Relaxed structures: MgCdZn2O4

In MgCdZn2O4, every Mg atom was replaced by Mn, Cu, Sn or Hg. Each began in the structure of MgCdZn2O4, and the atoms and the lattice relaxed within its symmetry.

MnCdZn2O4 (P3m1), held on the lattice of MgCdZn2O4, spin-polarized, relaxed in PBE (VASP):
{"group": "P3m1", "cell": {"a": 3.363, "c": 10.96}, "sites": [["Cd", "1a", 0, 0, 0.0063], ["Mn", "1a", 0, 0, 0.4988], ["O", "1a", 0, 0, 0.2117], ["O", "1a", 0, 0, 0.6823], ["O", "1b", "1/3", "2/3", 0.4445], ["O", "1b", "1/3", "2/3", 0.9176], ["Zn", "1b", "1/3", "2/3", 0.2592], ["Zn", "1b", "1/3", "2/3", 0.7403]]}
